Relaxed structures: Sr2Au2Bi

The outermost plane of Sr on both faces of a (110) film of Sr2Au2Bi was replaced by Ca, Ba or La. The film has 15 atoms in its cell. They relaxed, at the in-plane lattice that an earlier step gave it.

A (110) film of Sr2Au2Bi, about 14 Å thick (on the ordered crystal's own axes), relaxed in PBEsol:
15
Lattice="3.7816 0 0 0 8.0197 0 0 0 25.3647" pbc="T T F"
Sr 0 1.861 6.804
Au 1.891 4.359 7.279
Bi 1.891 7.236 7.986
Au 1.891 2.218 9.172
Sr 0 4.735 9.809
Sr 0 0.465 10.994
Au 1.891 3.005 11.805
Bi 1.891 5.94 12.682
Au 1.891 0.855 13.56
Sr 0 3.395 14.37
Sr 0 7.145 15.556
Au 1.891 1.642 16.193
Bi 1.891 4.643 17.378
Au 1.891 7.52 18.086
Sr 0 1.999 18.561

A (110) film of Sr2Au2Bi, about 14 Å thick (on the ordered crystal's own axes), relaxed in r2SCAN:
15
Lattice="3.7816 0 0 0 8.0197 0 0 0 25.3647" pbc="T T F"
Sr 0 1.798 6.707
Au 1.891 4.297 7.093
Bi 1.891 7.196 7.922
Au 1.891 2.209 9.121
Sr 0 4.729 9.722
Sr 0 0.458 10.974
Au 1.891 2.999 11.783
Bi 1.891 5.94 12.682
Au 1.891 0.861 13.582
Sr 0 3.402 14.391
Sr 0 7.151 15.643
Au 1.891 1.651 16.243
Bi 1.891 4.683 17.443
Au 1.891 7.583 18.271
Sr 0 2.062 18.658

A (110) film of Sr2Au2Bi, about 14 Å thick (on the ordered crystal's own axes), with Ca for the outermost Sr, relaxed in PBEsol:
15
Lattice="3.7816 0 0 0 8.0197 0 0 0 24.7571" pbc="T T F"
Ca 0 1.88 6.706
Au 1.891 4.301 6.962
Bi 1.891 7.26 7.645
Au 1.891 2.208 8.885
Sr 0 4.747 9.483
Sr 0 0.461 10.693
Au 1.891 3.009 11.503
Bi 1.891 5.94 12.379
Au 1.891 0.851 13.254
Sr 0 3.399 14.064
Sr 0 7.133 15.274
Au 1.891 1.652 15.872
Bi 1.891 4.62 17.112
Au 1.891 7.579 17.795
Ca 0 1.98 18.051

A (110) film of Sr2Au2Bi, about 14 Å thick (on the ordered crystal's own axes), with Ca for the outermost Sr, relaxed in r2SCAN:
15
Lattice="3.7816 0 0 0 8.0197 0 0 0 24.7571" pbc="T T F"
Ca 0 1.813 6.616
Au 1.891 4.215 6.779
Bi 1.891 7.221 7.575
Au 1.891 2.197 8.838
Sr 0 4.743 9.393
Sr 0 0.455 10.675
Au 1.891 3.003 11.482
Bi 1.891 5.94 12.379
Au 1.891 0.857 13.276
Sr 0 3.405 14.082
Sr 0 7.137 15.364
Au 1.891 1.663 15.919
Bi 1.891 4.658 17.183
Au 1.891 7.664 17.978
Ca 0 2.047 18.141

A (110) film of Sr2Au2Bi, about 14 Å thick (on the ordered crystal's own axes), with Ba for the outermost Sr, relaxed in PBEsol:
15
Lattice="3.7816 0 0 0 8.0197 0 0 0 24.7571" pbc="T T F"
Ba 0 1.883 6.302
Au 1.891 4.433 7.004
Bi 1.891 7.263 7.73
Au 1.891 2.229 8.832
Sr 0 4.735 9.53
Sr 0 0.477 10.694
Au 1.891 2.995 11.485
Bi 1.891 5.94 12.379
Au 1.891 0.865 13.272
Sr 0 3.383 14.063
Sr 0 7.145 15.227
Au 1.891 1.631 15.925
Bi 1.891 4.617 17.027
Au 1.891 7.447 17.753
Ba 0 1.977 18.455

A (110) film of Sr2Au2Bi, about 14 Å thick (on the ordered crystal's own axes), with Ba for the outermost Sr, relaxed in r2SCAN:
15
Lattice="3.7816 0 0 0 8.0197 0 0 0 24.7571" pbc="T T F"
Ba 0 1.815 6.178
Au 1.891 4.385 6.834
Bi 1.891 7.226 7.677
Au 1.891 2.218 8.775
Sr 0 4.726 9.446
Sr 0 0.468 10.671
Au 1.891 2.987 11.459
Bi 1.891 5.94 12.379
Au 1.891 0.873 13.298
Sr 0 3.392 14.086
Sr 0 7.154 15.311
Au 1.891 1.642 15.982
Bi 1.891 4.654 17.08
Au 1.891 7.495 17.923
Ba 0 2.045 18.579

A (110) film of Sr2Au2Bi, about 14 Å thick (on the ordered crystal's own axes), with La for the outermost Sr, relaxed in PBEsol:
15
Lattice="3.7816 0 0 0 8.0197 0 0 0 24.7571" pbc="T T F"
La 0 1.842 6.65
Au 1.891 4.29 6.832
Bi 1.891 7.203 7.638
Au 1.891 2.221 8.889
Sr 0 4.763 9.471
Sr 0 0.464 10.709
Au 1.891 3.017 11.509
Bi 1.891 5.94 12.379
Au 1.891 0.843 13.248
Sr 0 3.396 14.048
Sr 0 7.117 15.286
Au 1.891 1.639 15.868
Bi 1.891 4.677 17.119
Au 1.891 7.59 17.925
La 0 2.018 18.107

A (110) film of Sr2Au2Bi, about 14 Å thick (on the ordered crystal's own axes), with La for the outermost Sr, relaxed in r2SCAN:
15
Lattice="3.7816 0 0 0 8.0197 0 0 0 24.7571" pbc="T T F"
La 0 1.781 6.559
Au 1.891 4.233 6.634
Bi 1.891 7.147 7.582
Au 1.891 2.224 8.833
Sr 0 4.753 9.399
Sr 0 0.455 10.685
Au 1.891 3.007 11.483
Bi 1.891 5.94 12.379
Au 1.891 0.853 13.275
Sr 0 3.405 14.072
Sr 0 7.126 15.358
Au 1.891 1.636 15.924
Bi 1.891 4.733 17.176
Au 1.891 7.647 18.124
La 0 2.079 18.198
